Relaxed structures: Li2GeO3

Biaxial strain was applied to Li2GeO3 in the (010) plane. Positive strain is tensile. The atoms and the rest of the lattice relaxed, so that the only stress is the imposed one.

Li2GeO3 (Cmc21), relaxed in PBE:
{"group": "Cmc2_1", "cell": {"a": 9.692, "b": 5.527, "c": 4.931}, "sites": [["Ge", "4a", 0, 0.1785, 0.9989], ["Li", "8b", 0.1756, 0.3433, 0.4865], ["O", "4a", 0, 0.1351, 0.628], ["O", "8b", 0.1535, 0.3183, 0.0911]]}

Li2GeO3 (Cmc21), -0.5% biaxial strain in the (010) plane, relaxed in PBE:
{"group": "Cmc2_1", "cell": {"a": 9.643, "b": 5.547, "c": 4.907}, "sites": [["Ge", "4a", 0, 0.1786, 0.9989], ["Li", "8b", 0.1754, 0.3436, 0.4874], ["O", "4a", 0, 0.1345, 0.6265], ["O", "8b", 0.1539, 0.3189, 0.0909]]}

Li2GeO3 (Cmc21), -0.5% biaxial strain in the (010) plane, relaxed in r2SCAN:
{"group": "Cmc2_1", "cell": {"a": 9.535, "b": 5.47, "c": 4.828}, "sites": [["Ge", "4a", 0, 0.1791, 0.9972], ["Li", "8b", 0.1753, 0.3424, 0.4892], ["O", "4a", 0, 0.1339, 0.6248], ["O", "8b", 0.1536, 0.3193, 0.0907]]}

Li2GeO3 (Cmc21), +0.5% biaxial strain in the (010) plane, relaxed in PBE:
{"group": "Cmc2_1", "cell": {"a": 9.74, "b": 5.508, "c": 4.956}, "sites": [["Ge", "4a", 0, 0.1785, 0.9989], ["Li", "8b", 0.1759, 0.343, 0.4856], ["O", "4a", 0, 0.1357, 0.6294], ["O", "8b", 0.1531, 0.3177, 0.0912]]}

Li2GeO3 (Cmc21), +0.5% biaxial strain in the (010) plane, relaxed in r2SCAN:
{"group": "Cmc2_1", "cell": {"a": 9.631, "b": 5.429, "c": 4.876}, "sites": [["Ge", "4a", 0, 0.1791, 0.9971], ["Li", "8b", 0.1758, 0.3416, 0.4874], ["O", "4a", 0, 0.1351, 0.6277], ["O", "8b", 0.1528, 0.3181, 0.0911]]}

Li2GeO3 (Cmc21), +1% biaxial strain in the (010) plane, relaxed in PBE:
{"group": "Cmc2_1", "cell": {"a": 9.789, "b": 5.49, "c": 4.981}, "sites": [["Ge", "4a", 0, 0.1785, 0.999], ["Li", "8b", 0.1761, 0.3428, 0.4847], ["O", "4a", 0, 0.1362, 0.6309], ["O", "8b", 0.1527, 0.3171, 0.0913]]}

Li2GeO3 (Cmc21), +1% biaxial strain in the (010) plane, relaxed in r2SCAN:
{"group": "Cmc2_1", "cell": {"a": 9.679, "b": 5.409, "c": 4.9}, "sites": [["Ge", "4a", 0, 0.1791, 0.9972], ["Li", "8b", 0.176, 0.3413, 0.4865], ["O", "4a", 0, 0.1357, 0.6291], ["O", "8b", 0.1524, 0.3175, 0.0913]]}

Li2GeO3 (Cmc21), +1% biaxial strain in the (010) plane, other dimensions held, relaxed in PBE:
{"group": "Cmc2_1", "cell": {"a": 9.789, "b": 5.527, "c": 4.981}, "sites": [["Ge", "4a", 0, 0.178, 0.9995], ["Li", "8b", 0.1762, 0.3437, 0.4847], ["O", "4a", 0, 0.1347, 0.6314], ["O", "8b", 0.1526, 0.317, 0.0908]]}

Li2GeO3 (Cmc21), +1% biaxial strain in the (010) plane, other dimensions held, relaxed in r2SCAN:
{"group": "Cmc2_1", "cell": {"a": 9.679, "b": 5.449, "c": 4.9}, "sites": [["Ge", "4a", 0, 0.1785, 0.9976], ["Li", "8b", 0.176, 0.3423, 0.4866], ["O", "4a", 0, 0.1341, 0.6297], ["O", "8b", 0.1523, 0.3173, 0.0907]]}
